Crystal record: AlGaB4N6 (Pm)

This crystal was derived from AlB2N3 (P3m1; itself made from BN by substitution) by making a 1 + 1 superlattice of Al and Ga (10-10) planes ({211} on the underlying cubic axes).

r2SCAN: meta-GGA DFT (VASP), gave the structure
HSE06@PBE: hybrid DFT (GPAW), at the r2SCAN geometry
PBEsol: plane-wave DFT (VASP), relaxed for itself

Computing times, on virtual CPUs of a shared Intel Xeon server
Method | k-points | One run
r2SCAN (VASP) | 9×5×4 | not given
PBEsol (VASP) | 9×5×4 | not given
SCAN (GPAW) | 9×5×4 | 2.9 min on 4 CPUs
HSE06@PBE (GPAW) | 5×3×2 | 71 s on 2 CPUs
One run is the wall time to compute the 12-atom cell from scratch, at fixed geometry with those k-points, plus any analysis of its bands, orbitals and charges, which differs between methods.

data_AlGaB4N6
_symmetry_space_group_name_H-M 'Pm'
_symmetry_Int_Tables_number 6
_cell_length_a 4.78
_cell_length_b 2.765
_cell_length_c 6.831
_cell_angle_alpha 90
_cell_angle_beta 90.05
_cell_angle_gamma 90
loop_
_atom_site_label
_atom_site_fract_x
_atom_site_fract_y
_atom_site_fract_z
B1 0.0007 0 0.9793
B2 0.4993 0.5 0.9771
B3 0.8336 0.5 0.6764
B4 0.3321 0 0.6745
N1 0.667 0 0.0506
N2 0.1668 0.5 0.0587
N3 0.8407 0.5 0.4566
N4 0.3262 0 0.4523
N5 0.001 0 0.755
N6 0.4988 0.5 0.7529
Ga1 0.6668 0 0.331
Al1 0.1669 0.5 0.3357

Band gap (eV): r2SCAN gives 3.37, HSE06@PBE gives 4.21, PBEsol gives 2.61
Formation energy (eV/atom): r2SCAN gives −0.928, PBEsol gives −0.923
Volume per atom (Å³): r2SCAN gives 7.52, PBEsol gives 7.48
Harmonic-mean electron mass (m_e): r2SCAN gives 0.417, PBEsol gives 0.430
Harmonic-mean hole mass (m_e): r2SCAN gives 0.78, PBEsol gives 0.81

In r2SCAN the gap is indirect; the valence edge is mainly N p.

At 0 K, the machine-learned potential MACE-MPA-0 finds no imaginary vibration in a supercell of 48 atoms.